Relaxed structures: In2Al3As5

One point defect at a time was put into In2Al3As5: Al vacancy (site 1 of 3); In-on-Al antisite (site 2 of 3); In vacancy (site 2 of 2). The perfect cell has 30 atoms. Its lattice was held, and the atoms relaxed.

In2Al3As5 (Cm), relaxed in PBEsol (VASP):
{"group": "Cm", "cell": {"a": 7.154, "b": 4.131, "c": 17.044, "beta": 98.04}, "sites": [["Al", "2a", 0.0988, 0.5, 0.796], ["Al", "2a", 0.2012, 0, 0.6046], ["Al", "2a", 0.3999, 0, 0.2005], ["As", "2a", 0.0496, 0.5, 0.6499], ["As", "2a", 0.1537, 0, 0.4597], ["As", "2a", 0.2481, 0.5, 0.245], ["As", "2a", 0.3518, 0, 0.0556], ["As", "2a", 0.4472, 0.5, 0.8409], ["In", "2a", 0.3008, 0.5, 0.4011], ["In", "2a", 0.4989, 0.5, 0.9968]]}

A neutral Al vacancy (site 1 of 3) in In2Al3As5 (Cm), 30-atom cell, relaxed in PBEsol (VASP):
29
Lattice="0 -7.1544 0 -6.1959 3.5772 0 2.0653 -1.1924 -16.8763" pbc="T T T"
In 0.032 -5.206 -16.86
In -1.672 -1.002 -16.86
In 1.663 -0.96 -16.835
As 0.008 -4.79 -14.18
As -2.043 -1.189 -14.18
As -4.135 2.387 -14.168
Al -4.127 -2.392 -13.41
Al 0.008 -2.384 -13.41
Al -2.053 1.185 -13.411
As -4.117 -2.382 -10.92
As 0.004 -2.398 -10.92
As -2.069 1.194 -10.915
Al 0.005 -0.003 -10.169
Al -2.06 -3.577 -10.145
Al -4.128 -0.005 -10.145
As -2.065 -3.561 -7.676
As -4.144 -0.008 -7.676
As 0.005 -0.003 -7.694
In -0.02 -4.782 -6.682
In -2.065 -1.169 -6.682
In -4.12 2.379 -6.701
As -0.043 -4.78 -4.018
As -2.078 -1.15 -4.018
As -4.122 2.38 -4.044
Al -4.144 -2.382 -3.153
Al -0.009 -2.374 -3.153
As -2.095 1.21 -2.95
As -4.141 -2.42 -0.72
As 0.025 -2.359 -0.72

A neutral In-on-Al antisite (site 2 of 3) in In2Al3As5 (Cm), 30-atom cell, relaxed in PBEsol (VASP):
30
Lattice="0 -7.1544 0 -6.1959 3.5772 0 2.0653 -1.1924 -16.8763" pbc="T T T"
In 0.006 -4.766 -16.838
In -2.072 -1.189 -16.824
In -4.131 2.378 -16.838
As 0.011 -4.762 -14.214
As -2.078 -1.185 -14.204
As -4.131 2.371 -14.214
Al -2.05 -5.951 -13.469
Al -4.133 -2.403 -13.469
Al -0.015 -2.376 -13.469
As -1.961 -5.904 -11.02
As -4.129 -2.504 -11.02
As -0.1 -2.327 -11.021
Al -2.064 -3.578 -10.205
In -4.129 -0.001 -10.202
Al 0.001 -0.001 -10.205
As -2.066 -3.575 -7.76
As -0.002 0 -7.76
As -4.134 0.002 -7.611
In -0.029 -4.786 -6.735
In -4.131 -4.737 -6.735
In -2.043 -1.206 -6.734
As -4.127 -4.76 -4.11
As -0.007 -4.777 -4.11
As -2.057 -1.197 -4.109
Al -4.129 -2.381 -3.369
Al 0.005 -2.388 -3.382
Al -2.068 1.189 -3.369
As -4.131 -2.38 -0.929
As 0.004 -2.387 -0.947
As -2.07 1.19 -0.929

A neutral In vacancy (site 2 of 2) in In2Al3As5 (Cm), 30-atom cell, relaxed in PBEsol (VASP):
29
Lattice="0 -7.1544 0 -6.1959 3.5772 0 2.0653 -1.1924 -16.8763" pbc="T T T"
In 0.003 -4.771 -16.846
In -2.063 -1.194 -16.846
In -4.13 2.384 -16.818
As 0 -4.767 -14.188
As -2.067 -1.193 -14.188
As -4.136 2.388 -14.154
Al -4.132 -2.371 -13.384
Al -0.013 -2.391 -13.384
Al -2.056 1.187 -13.39
As -4.129 -2.361 -10.9
As -0.02 -2.398 -10.9
As -2.046 1.182 -10.903
Al -2.098 -3.596 -10.075
Al -4.131 0.037 -10.075
Al 0.032 -0.019 -10.083
As -2.441 -3.798 -7.611
As 0.357 -0.206 -7.617
As -4.128 0.436 -7.611
In 0.001 -4.764 -6.889
In -2.069 -1.196 -6.889
As -4.125 2.382 -4.363
As 0.004 -4.769 -4.204
As -2.064 -1.196 -4.204
Al -4.129 -2.436 -3.504
Al 0.045 -2.361 -3.504
Al -2.1 1.213 -3.506
As -4.135 -2.397 -0.999
As 0.008 -2.375 -0.999
As -2.066 1.193 -1.002
